Relaxed structures: Sc3TiPd4

Biaxial strain was applied to Sc3TiPd4 in the (001) plane. Positive strain is tensile. The atoms and the rest of the lattice relaxed, so that the only stress is the imposed one.

Sc3TiPd4 (I4/mmm), relaxed in PBEsol (VASP):
{"group": "I4/mmm", "cell": {"a": 4.583, "c": 12.889}, "sites": [["Pd", "8g", 0, 0.5, 0.1193], ["Sc", "2a", 0, 0, 0], ["Sc", "4e", 0, 0, 0.2524], ["Ti", "2b", 0, 0, 0.5]]}

Sc3TiPd4 (I4/mmm), -2% biaxial strain in the (001) plane, relaxed in r2SCAN (VASP):
{"group": "I4/mmm", "cell": {"a": 4.536, "c": 13.38}, "sites": [["Pd", "8g", 0, 0.5, 0.1184], ["Sc", "2a", 0, 0, 0], ["Sc", "4e", 0, 0, 0.2515], ["Ti", "2b", 0, 0, 0.5]]}

Sc3TiPd4 (I4/mmm), -2% biaxial strain in the (001) plane, relaxed in PBEsol (VASP):
{"group": "I4/mmm", "cell": {"a": 4.492, "c": 13.271}, "sites": [["Pd", "8g", 0, 0.5, 0.1192], ["Sc", "2a", 0, 0, 0], ["Sc", "4e", 0, 0, 0.2516], ["Ti", "2b", 0, 0, 0.5]]}

Sc3TiPd4 (I4/mmm), -1% biaxial strain in the (001) plane, relaxed in r2SCAN (VASP):
{"group": "I4/mmm", "cell": {"a": 4.582, "c": 13.188}, "sites": [["Pd", "8g", 0, 0.5, 0.1185], ["Sc", "2a", 0, 0, 0], ["Sc", "4e", 0, 0, 0.252], ["Ti", "2b", 0, 0, 0.5]]}

Sc3TiPd4 (I4/mmm), -1% biaxial strain in the (001) plane, relaxed in PBEsol (VASP):
{"group": "I4/mmm", "cell": {"a": 4.537, "c": 13.074}, "sites": [["Pd", "8g", 0, 0.5, 0.1192], ["Sc", "2a", 0, 0, 0], ["Sc", "4e", 0, 0, 0.2521], ["Ti", "2b", 0, 0, 0.5]]}

Sc3TiPd4 (I4/mmm), +1% biaxial strain in the (001) plane, relaxed in r2SCAN (VASP):
{"group": "I4/mmm", "cell": {"a": 4.675, "c": 12.861}, "sites": [["Pd", "8g", 0, 0.5, 0.1189], ["Sc", "2a", 0, 0, 0], ["Sc", "4e", 0, 0, 0.2527], ["Ti", "2b", 0, 0, 0.5]]}

Sc3TiPd4 (I4/mmm), +1% biaxial strain in the (001) plane, relaxed in PBEsol (VASP):
{"group": "I4/mmm", "cell": {"a": 4.629, "c": 12.715}, "sites": [["Pd", "8g", 0, 0.5, 0.1194], ["Sc", "2a", 0, 0, 0], ["Sc", "4e", 0, 0, 0.2528], ["Ti", "2b", 0, 0, 0.5]]}

Sc3TiPd4 (I4/mmm), +2% biaxial strain in the (001) plane, relaxed in r2SCAN (VASP):
{"group": "I4/mmm", "cell": {"a": 4.721, "c": 12.711}, "sites": [["Pd", "8g", 0, 0.5, 0.1191], ["Sc", "2a", 0, 0, 0], ["Sc", "4e", 0, 0, 0.253], ["Ti", "2b", 0, 0, 0.5]]}

Sc3TiPd4 (I4/mmm), +2% biaxial strain in the (001) plane, relaxed in PBEsol (VASP):
{"group": "I4/mmm", "cell": {"a": 4.675, "c": 12.544}, "sites": [["Pd", "8g", 0, 0.5, 0.1197], ["Sc", "2a", 0, 0, 0], ["Sc", "4e", 0, 0, 0.2532], ["Ti", "2b", 0, 0, 0.5]]}

Sc3TiPd4 (I4/mmm), +2% biaxial strain in the (001) plane, other dimensions held, relaxed in r2SCAN (VASP):
{"group": "I4/mmm", "cell": {"a": 4.721, "c": 13.019}, "sites": [["Pd", "8g", 0, 0.5, 0.1181], ["Sc", "2a", 0, 0, 0], ["Sc", "4e", 0, 0, 0.2529], ["Ti", "2b", 0, 0, 0.5]]}

Sc3TiPd4 (I4/mmm), +2% biaxial strain in the (001) plane, other dimensions held, relaxed in PBEsol (VASP):
{"group": "I4/mmm", "cell": {"a": 4.675, "c": 12.89}, "sites": [["Pd", "8g", 0, 0.5, 0.1186], ["Sc", "2a", 0, 0, 0], ["Sc", "4e", 0, 0, 0.253], ["Ti", "2b", 0, 0, 0.5]]}
